Relaxed structures: Re2SeTe3

One point defect at a time was put into Re2SeTe3: Se interstitial; Te interstitial; O interstitial. The perfect cell has 36 atoms. Its lattice was held, and the atoms relaxed.

A neutral Se interstitial in Re2SeTe3 (P-1), 36-atom cell, relaxed in r2SCAN+rVV10:
37
Lattice="5.288 -1.3839 -6.8405 -5.1739 4.8221 -6.9809 5.0971 7.6328 6.6345" pbc="T T T"
Te 1.141 2.854 -12.434
Se 2.783 8.202 -8.873
Te 2.678 2.33 -8.772
Te -2.49 5.197 -8.556
Te 0.87 5.438 -8.361
Re 0.696 2.991 -7.06
Re 4.705 2.813 -7.005
Re -1.099 6.868 -7.001
Re 4.123 9.164 -7.035
Re 2.91 6.69 -6.947
Re 2.397 0.645 -6.814
Te 2.735 4.243 -5.645
Te -0.87 4.501 -5.514
Te 6.095 4.483 -5.45
Te 0.927 7.35 -5.235
Te 4.462 1.134 -5.051
Se 0.823 1.478 -5.134
Se 4.314 7.604 -5.121
Se 4.389 9.71 -2.251
Te 0.746 9.853 -2.064
Se 0.916 3.375 -1.954
Te 4.318 3.724 -1.975
Te 6.204 6.591 -1.81
Te -0.813 6.564 -1.651
Te 2.464 6.827 -1.573
Te 9.473 6.774 -1.266
Re 2.849 10.471 -0.458
Re 4.58 8.149 -0.338
Re 6.382 4.212 -0.212
Re 2.339 4.357 -0.201
Re 0.565 8.227 -0.073
Re 1.153 1.885 0.016
Te 4.404 5.716 0.873
Te 7.673 5.9 1.418
Te 2.669 8.844 1.533
Se 2.576 2.866 1.768
Se 4.294 6.936 3.224

A neutral Se interstitial in Re2SeTe3 (P-1), 36-atom cell, relaxed in rVV10:
37
Lattice="5.3861 -1.4163 -6.8431 -5.2583 4.8972 -6.9669 5.1754 7.765 6.634" pbc="T T T"
Te 1.176 2.879 -12.383
Se 2.843 8.333 -8.893
Te 2.729 2.365 -8.804
Te -2.534 5.286 -8.572
Te 0.891 5.529 -8.381
Re 0.712 3.037 -7.059
Re 4.791 2.844 -7.001
Re -1.114 6.981 -6.991
Re 4.197 9.302 -7.005
Re 2.966 6.789 -6.932
Re 2.438 0.655 -6.806
Te 2.786 4.297 -5.611
Te -0.873 4.571 -5.474
Te 6.211 4.539 -5.42
Te 0.948 7.46 -5.188
Se 0.834 1.493 -5.099
Se 4.396 7.703 -5.068
Te 4.543 1.141 -5.004
Se 4.457 9.888 -2.29
Te 0.76 10.019 -2.078
Se 0.921 3.423 -1.988
Te 4.392 3.787 -2.021
Te 6.315 6.706 -1.85
Te -0.836 6.671 -1.675
Te 2.501 6.946 -1.608
Te 9.632 6.893 -1.249
Re 2.898 10.648 -0.452
Re 4.655 8.289 -0.353
Re 6.497 4.273 -0.219
Re 2.373 4.425 -0.212
Re 0.569 8.359 -0.063
Re 1.176 1.919 0.03
Te 4.478 5.801 0.857
Te 7.796 5.987 1.459
Te 2.707 8.987 1.564
Se 2.628 2.921 1.806
Se 4.362 7.054 3.226

A neutral Te interstitial in Re2SeTe3 (P-1), 36-atom cell, relaxed in r2SCAN+rVV10:
37
Lattice="5.288 -1.3839 -6.8405 -5.1739 4.8221 -6.9809 5.0971 7.6328 6.6345" pbc="T T T"
Te 1.154 2.845 -12.41
Se 2.809 8.171 -8.856
Te 2.69 2.326 -8.766
Te -2.509 5.207 -8.56
Te 0.875 5.447 -8.372
Re 0.696 3.005 -7.083
Re 4.705 2.807 -6.988
Re -1.1 6.873 -7.019
Re 4.12 9.152 -7
Re 2.909 6.676 -6.924
Re 2.386 0.654 -6.791
Te 2.73 4.234 -5.635
Te -0.866 4.513 -5.533
Te 6.114 4.473 -5.447
Se 0.798 1.51 -5.15
Te 0.916 7.354 -5.241
Se 4.31 7.585 -5.095
Te 4.457 1.148 -5.015
Se 4.393 9.727 -2.277
Te 0.752 9.813 -2.053
Te 4.322 3.71 -2.011
Se 0.891 3.348 -1.949
Te 6.233 6.607 -1.836
Te -0.816 6.551 -1.633
Te 2.451 6.835 -1.597
Te 9.469 6.796 -1.146
Re 2.849 10.487 -0.483
Re 4.583 8.161 -0.372
Re 6.393 4.204 -0.235
Re 2.334 4.351 -0.232
Re 1.158 1.891 0.047
Re 0.565 8.21 -0.049
Te 4.407 5.694 0.755
Te 7.644 5.884 1.445
Te 2.662 8.885 1.522
Se 2.601 2.894 1.763
Te 4.296 6.938 3.224

A neutral Te interstitial in Re2SeTe3 (P-1), 36-atom cell, relaxed in rVV10:
37
Lattice="5.3861 -1.4163 -6.8431 -5.2583 4.8972 -6.9669 5.1754 7.765 6.634" pbc="T T T"
Te 1.187 2.871 -12.361
Se 2.866 8.297 -8.878
Te 2.739 2.362 -8.798
Te -2.553 5.295 -8.574
Te 0.895 5.537 -8.391
Re 0.712 3.052 -7.082
Re 4.792 2.839 -6.985
Re -1.115 6.987 -7.007
Re 4.193 9.289 -6.975
Re 2.965 6.773 -6.911
Re 2.426 0.665 -6.784
Te 2.782 4.288 -5.602
Te -0.869 4.585 -5.491
Te 6.23 4.53 -5.418
Te 0.938 7.463 -5.194
Se 0.811 1.529 -5.115
Te 4.538 1.157 -4.969
Se 4.391 7.687 -5.046
Se 4.461 9.903 -2.312
Te 4.397 3.772 -2.056
Te 0.773 9.973 -2.069
Se 0.897 3.397 -1.983
Te 6.343 6.722 -1.875
Te -0.84 6.656 -1.659
Te 2.49 6.954 -1.63
Te 9.628 6.918 -1.13
Re 2.899 10.665 -0.475
Re 4.659 8.301 -0.383
Re 6.509 4.263 -0.241
Re 2.368 4.419 -0.242
Re 0.567 8.341 -0.04
Re 1.181 1.926 0.06
Te 4.483 5.775 0.74
Te 7.768 5.971 1.485
Te 2.693 9.033 1.554
Se 2.653 2.947 1.802
Te 4.364 7.056 3.226

A neutral O interstitial in Re2SeTe3 (P-1), 36-atom cell, relaxed in r2SCAN+rVV10:
37
Lattice="5.288 -1.3839 -6.8405 -5.1739 4.8221 -6.9809 5.0971 7.6328 6.6345" pbc="T T T"
Te 1.071 2.914 -12.462
Se 2.721 8.26 -8.943
Te 2.615 2.372 -8.742
Te -2.483 5.191 -8.506
Te 0.838 5.439 -8.315
Re 4.112 9.229 -7.148
Re 4.679 2.853 -7.023
Re 2.897 6.75 -6.996
Re -1.12 6.89 -6.962
Re 0.678 3.005 -6.949
Re 2.399 0.67 -6.803
Te 2.74 4.308 -5.638
Te 6.055 4.535 -5.472
Te -0.895 4.54 -5.425
Te 0.938 7.398 -5.23
Se 4.302 7.707 -5.202
Te 4.46 1.163 -5.074
Se 0.853 1.447 -5.033
Se 4.362 9.729 -2.128
Te 0.786 9.982 -2.084
Se 0.905 3.421 -1.964
Te 4.292 3.741 -1.94
Te -0.827 6.607 -1.694
Te 6.154 6.628 -1.746
Te 2.474 6.857 -1.543
Re 2.839 10.48 -0.331
Re 6.366 4.248 -0.205
Re 2.314 4.385 -0.18
Re 4.56 8.168 -0.223
Re 0.544 8.29 -0.133
Re 1.115 1.908 -0.016
Te 4.382 5.715 0.926
Te 7.716 5.943 1.362
Te 2.62 8.76 1.59
Se 2.515 2.884 1.776
O 4.307 5.757 2.778
Te 4.158 8.223 5.303

A neutral O interstitial in Re2SeTe3 (P-1), 36-atom cell, relaxed in rVV10:
37
Lattice="5.3861 -1.4163 -6.8431 -5.2583 4.8972 -6.9669 5.1754 7.765 6.634" pbc="T T T"
Te 1.102 2.941 -12.427
Se 2.766 8.392 -8.968
Te 2.664 2.409 -8.776
Te -2.523 5.273 -8.527
Te 0.858 5.527 -8.333
Re 4.187 9.372 -7.14
Re 4.765 2.887 -7.022
Re 2.953 6.854 -6.986
Re -1.136 7.001 -6.95
Re 0.695 3.048 -6.943
Re 2.447 0.676 -6.803
Te 2.793 4.365 -5.606
Te -0.902 4.606 -5.384
Te 6.165 4.596 -5.44
Te 0.961 7.502 -5.182
Se 4.385 7.821 -5.157
Te 4.545 1.166 -5.038
Se 0.877 1.46 -4.994
Se 4.43 9.897 -2.16
Te 0.796 10.154 -2.112
Se 0.918 3.481 -2
Te 4.364 3.81 -1.976
Te 6.255 6.74 -1.778
Te -0.847 6.721 -1.719
Te 2.514 6.976 -1.568
Re 2.886 10.65 -0.32
Re 6.478 4.31 -0.205
Re 2.348 4.453 -0.18
Re 4.638 8.307 -0.223
Re 0.55 8.43 -0.126
Re 1.134 1.938 -0.017
Te 4.454 5.808 0.94
Te 7.852 6.035 1.391
Te 2.664 8.898 1.631
Se 2.557 2.923 1.812
O 4.361 5.871 2.834
Te 4.22 8.368 5.276
